Computed properties of Ge4OF6 (R3)

Ge4OF6 was built from Ge4SF6 (R3) by replacing S by O.

How was it computed?
The geometry is from r2SCAN+rVV10 (VASP, 520 eV cutoff) under symmetry constraints. Single-point runs followed with the hybrid HSE06 (VASP). Values from rev-vdW-DF2 (VASP) follow a separate relaxation.

Computing times, on virtual CPUs of a shared Intel Xeon server
Method | k-points | One run
r2SCAN+rVV10 (VASP) | 5×5×5 | 4.2 min on 8 CPUs
rev-vdW-DF2 (VASP) | 5×5×5 | 4.1 min on 12 CPUs
Hartree-Fock (VASP) | 3×3×3 | 3.7 min on 12 CPUs
HSE06 (VASP) | 3×3×3 | 3 min on 12 CPUs
HSE06+BSE (VASP) | 4×4×4 | 17 min on 16 CPUs
One run is the wall time to compute the 11-atom cell from scratch, at fixed geometry with those k-points, plus any analysis of its bands, orbitals and charges, which differs between methods. The time of a method with +BSE in its name includes its semilocal bands and screening, but not the run whose gap it borrows.

An atom moved by 1.2 Å as the cell relaxed, so its bonds may not be those that it was built with. The cell's proportions changed by 42% as it relaxed.

What does the calculation predict?
Band gap (eV): r2SCAN+rVV10 gives 4.18, HSE06 gives 4.99, rev-vdW-DF2 gives 3.87
Formation energy (eV/atom): r2SCAN+rVV10 gives −1.992, rev-vdW-DF2 gives −1.986
Volume per atom (Å³): r2SCAN+rVV10 gives 19.37, rev-vdW-DF2 gives 19.65
Harmonic-mean electron mass (m_e): r2SCAN+rVV10 gives 2.288, rev-vdW-DF2 gives 2.042

In r2SCAN+rVV10 the gap is indirect; the valence edge is mainly Ge s, F p and Ge p. Hartree-Fock typically makes a semiconductor's gap 5.9 eV too wide. Hartree-Fock in the program VASP disagrees on the band gap, giving 11.17 eV. TASK in the program GPAW has no result, as it didn't converge within the allowed steps. Excitons were added by the Bethe-Salpeter equation (HSE06+BSE, in VASP), on PBEsol bands moved rigidly to the gap of HSE06. In tests, such excitons' binding energies lay up to 35% above those of published calculations. The ions are held still. In a polar crystal their screening weakens the real binding, at times severalfold if it is well under 1 eV. The equation's k-mesh and limited bands can put its refractive index 5% off, or 10% near the absorption edge. HSE06's gap is often 1 to 3 eV too narrow in a wide-gap crystal, and about 1 eV in a thin film, which puts the excitons too low by as much, and an index up to 15% too high. In HSE06+BSE, the lowest direct exciton's binding energy is 1.26 eV, the lowest bright exciton's energy is 3.97 eV and the mean refractive index at 589 nm is 1.95. The binding energy counts from the smallest direct gap, and that exciton is bright.

Where are the atoms?
The crystal is trigonal (R3). Its primitive cell in extended XYZ format, in Å:
11
Lattice="3.8747 2.2371 4.0977 -3.8747 2.2371 4.0977 0 -4.4741 4.0977" pbc="T T T"
F 1.33 2.641 7.33
F -2.952 -0.169 7.33
F 1.622 -2.472 7.33
F -0.382 -2.965 5.678
F 2.758 1.152 5.678
F -2.377 1.813 5.678
O 0 0 3.831
Ge 0 0 0.329
Ge -1.542 -1.116 3.51
Ge 1.738 -0.778 3.51
Ge -0.196 1.894 3.51